Relaxed structures: Ag3AuSe2

In Ag3AuSe2, one Ag atom in 12 was replaced by Cd or Pb. All runs used one cell of 24 atoms, in which the atoms and the lattice relaxed.

Cd substituting for Ag in Ag3AuSe2 (R32), 1 in 12, relaxed in r2SCAN:
24
Lattice="0 -0.0628 -8.5819 0 8.5229 2.9241 7.3928 -4.2301 2.8289" pbc="T T T"
Au 0.014 4.193 -7.076
Cd 1.513 2.084 -5.705
Se 3.703 -2.151 -4.674
Au 0.014 -0.026 -4.335
Se 3.698 2.092 -3.91
Ag 4.778 -0.255 -2.844
Ag 1.043 2.342 -2.821
Ag 5.186 4.216 -2.841
Ag 1.143 6.119 -2.808
Se 7.374 0.017 -1.74
Au 3.658 2.115 -1.414
Se 7.374 4.213 -1.089
Ag 5.186 0.014 0.012
Ag 1.043 1.888 -0.008
Ag 4.778 4.485 0.015
Ag 1.52 6.376 0.048
Se 3.698 2.138 1.081
Au 3.724 -2.115 1.414
Se 7.389 0.032 1.844
Se 3.703 6.381 1.845
Ag 4.821 0.25 2.875
Ag 4.821 4.043 2.878
Ag 1.143 6.634 2.903
Se 7.389 4.261 3.909

Cd substituting for Ag in Ag3AuSe2 (R32), 1 in 12, relaxed in PBEsol:
24
Lattice="0 -0.0724 -8.4379 0 8.4101 2.8854 7.2897 -4.1689 2.7762" pbc="T T T"
Au 0.006 4.131 -6.934
Ag 4.763 0.146 -5.604
Cd 1.474 2.048 -5.607
Se 3.638 -2.128 -4.555
Au 0.006 -0.034 -4.28
Se 3.685 2.06 -3.876
Ag 4.721 -0.245 -2.79
Ag 1.054 2.283 -2.785
Ag 5.094 4.164 -2.794
Ag 1.127 6.047 -2.752
Se 7.263 0.026 -1.648
Au 3.601 2.084 -1.388
Se 7.263 4.143 -1.129
Ag 5.094 0.005 0.018
Ag 1.054 1.885 0.009
Ag 4.721 4.414 0.014
Ag 1.458 6.29 0.055
Se 3.685 2.109 1.1
Au 3.661 -2.084 1.388
Se 7.288 0.023 1.788
Se 3.638 6.297 1.779
Ag 4.763 4.022 2.828
Ag 1.127 6.532 2.861
Se 7.288 4.219 3.874

Pb substituting for Ag in Ag3AuSe2 (R32), 1 in 12, relaxed in r2SCAN:
24
Lattice="0 -0.5983 -8.6188 0 8.7825 3.4825 7.5565 -4.0921 2.5682" pbc="T T T"
Ag 4.999 -0.138 -5.592
Pb 1.481 1.747 -5.593
Se 3.761 -2.398 -4.87
Au 7.475 -0.069 -4.051
Se 3.865 1.873 -3.75
Ag 4.865 -0.394 -2.672
Ag 5.354 3.995 -2.749
Ag 1.045 2.316 -2.634
Ag 1.236 5.889 -2.364
Se 0.026 -0.133 -2.111
Se 7.453 0.091 -1.538
Au 3.62 2.046 -1.284
Se 7.453 4.001 -1.031
Se 0.026 4.225 -0.457
Ag 1.045 1.776 0.066
Ag 4.865 4.487 0.104
Ag 5.354 0.097 0.181
Ag 1.642 6.437 0.457
Se 3.865 2.219 1.181
Au 3.778 -2.046 1.284
Au 7.475 4.161 1.483
Se 3.761 6.49 2.302
Ag 4.999 4.23 3.024
Ag 1.236 6.985 3.278

Pb substituting for Ag in Ag3AuSe2 (R32), 1 in 12, relaxed in PBEsol:
24
Lattice="0 -0.5462 -8.485 0 8.5807 3.3893 7.4826 -4.0173 2.5478" pbc="T T T"
Ag 4.946 -0.132 -5.533
Pb 1.396 1.736 -5.516
Se 3.719 -2.336 -4.741
Au 7.381 -0.014 -4.002
Au 3.732 6.026 -3.822
Se 3.828 1.844 -3.739
Ag 4.843 -0.375 -2.662
Ag 5.279 3.932 -2.705
Ag 1.098 2.293 -2.612
Ag 1.245 5.772 -2.355
Se 0.014 -0.102 -2.033
Se 7.367 0.113 -1.482
Au 3.615 2.009 -1.274
Se 7.367 3.905 -1.065
Se 0.014 4.119 -0.515
Ag 1.098 1.724 0.064
Ag 4.843 4.392 0.114
Ag 5.279 0.085 0.157
Ag 1.61 6.299 0.421
Se 3.828 2.173 1.191
Au 7.381 4.031 1.454
Se 3.719 6.353 2.194
Ag 4.946 4.15 2.985
Ag 1.245 6.826 3.196
